Relaxed structures: La2Sc

The outermost plane of La on both faces of a (110) film of La2Sc was replaced by Y, Ag or Ce. The film has 12 atoms in its cell. They relaxed, at the in-plane lattice that an earlier step gave it.

A (110) film of La2Sc, about 10 Å thick, relaxed in PBEsol (our DFT code):
12
Lattice="5.0901 0 0 -2.545 7.0827 0 0 0 20.6311" pbc="T T F"
La 0 2.2 6.572
La 2.545 4.883 6.572
Sc 2.545 0 7.038
La 2.545 2.396 9.034
La 0 4.687 9.034
Sc 0 0 9.105
Sc 2.545 0 11.526
La 0 2.396 11.598
La 2.545 4.687 11.598
Sc 0 0 13.593
La 2.545 2.2 14.06
La 0 4.883 14.06

A (110) film of La2Sc, about 10 Å thick, relaxed in r2SCAN (our DFT code):
12
Lattice="5.0901 0 0 -2.545 7.0827 0 0 0 20.6311" pbc="T T F"
La 0 2.185 6.358
La 2.545 4.897 6.358
Sc 2.545 0 6.953
La 2.545 2.414 8.896
La 0 4.668 8.896
Sc 0 0 9.054
Sc 2.545 0 11.577
La 0 2.414 11.735
La 2.545 4.668 11.735
Sc 0 0 13.678
La 2.545 2.185 14.273
La 0 4.897 14.273

A (110) film of La2Sc, about 10 Å thick, relaxed in vdW-DF (SIESTA):
12
Lattice="5.0901 0 0 -2.545 7.0827 0 0 0 20.6311" pbc="T T F"
La 0 2.228 6.173
La 2.545 4.855 6.173
Sc 2.545 0 6.647
Sc 0 0 8.868
La 2.545 2.288 8.925
La 0 4.795 8.925
La 0 2.288 11.706
La 2.545 4.795 11.706
Sc 2.545 0 11.764
Sc 0 0 13.984
La 2.545 2.228 14.458
La 0 4.855 14.458

A (110) film of La2Sc, about 10 Å thick, with Y for the outermost La, relaxed in PBEsol (our DFT code):
12
Lattice="5.0901 0 0 -2.545 7.0827 0 0 0 20.5189" pbc="T T F"
Y 0 2.23 6.641
Y 2.545 4.853 6.641
Sc 2.545 0 6.899
Sc 0 0 9
La 2.545 2.355 8.991
La 0 4.728 8.991
Sc 2.545 0 11.519
La 0 2.355 11.527
La 2.545 4.728 11.527
Sc 0 0 13.619
Y 2.545 2.23 13.878
Y 0 4.853 13.878

A (110) film of La2Sc, about 10 Å thick, with Y for the outermost La, relaxed in r2SCAN (our DFT code):
12
Lattice="5.0901 0 0 -2.545 7.0827 0 0 0 20.5189" pbc="T T F"
Y 0 2.207 6.459
Y 2.545 4.875 6.459
Sc 2.545 0 6.797
La 2.545 2.374 8.873
La 0 4.709 8.873
Sc 0 0 8.956
Sc 2.545 0 11.563
La 0 2.374 11.646
La 2.545 4.709 11.646
Sc 0 0 13.722
Y 2.545 2.207 14.06
Y 0 4.875 14.06

A (110) film of La2Sc, about 10 Å thick, with Ag for the outermost La, relaxed in PBEsol (our DFT code):
12
Lattice="5.0901 0 0 -2.545 7.0827 0 0 0 20.5189" pbc="T T F"
Sc 2.545 0 6.878
Ag 0 1.567 7.045
Ag 2.545 5.516 7.045
La 2.545 2.461 8.841
La 0 4.622 8.841
Sc 0 0 9.259
Sc 2.545 0 11.259
La 0 2.461 11.678
La 2.545 4.622 11.678
Ag 2.545 1.567 13.473
Ag 0 5.516 13.473
Sc 0 0 13.641

A (110) film of La2Sc, about 10 Å thick, with Ag for the outermost La, relaxed in r2SCAN (our DFT code):
12
Lattice="5.0901 0 0 -2.545 7.0827 0 0 0 20.5189" pbc="T T F"
Sc 2.545 0 6.747
Ag 0 1.553 6.925
Ag 2.545 5.529 6.925
La 2.545 2.468 8.778
La 0 4.615 8.778
Sc 0 0 9.191
Sc 2.545 0 11.328
La 0 2.468 11.741
La 2.545 4.615 11.741
Ag 2.545 1.553 13.594
Ag 0 5.529 13.594
Sc 0 0 13.772

A (110) film of La2Sc, about 10 Å thick, with Ag for the outermost La, relaxed in vdW-DF (SIESTA):
12
Lattice="5.0901 0 0 -2.545 7.0827 0 0 0 20.5189" pbc="T T F"
Sc 2.545 0 6.57
Ag 0 1.758 6.728
Ag 2.545 5.325 6.728
La 2.545 2.327 8.827
La 0 4.756 8.827
Sc 0 0 9.029
Sc 2.545 0 11.49
La 0 2.327 11.692
La 2.545 4.756 11.692
Ag 2.545 1.758 13.79
Ag 0 5.325 13.79
Sc 0 0 13.949

A (110) film of La2Sc, about 10 Å thick, with Ce for the outermost La, spin-polarized, relaxed in PBEsol (our DFT code):
12
Lattice="5.0901 0 0 -2.545 7.0827 0 0 0 20.5189" pbc="T T F"
Sc 2.545 0 6.637
Ce 0 2.751 6.648
Ce 2.545 4.331 6.648
Sc 0 0 8.695
La 2.545 2.164 9.057
La 0 4.919 9.057
La 0 2.164 11.462
La 2.545 4.919 11.462
Sc 2.545 0 11.824
Sc 0 0 13.882
Ce 2.545 2.751 13.871
Ce 0 4.331 13.871
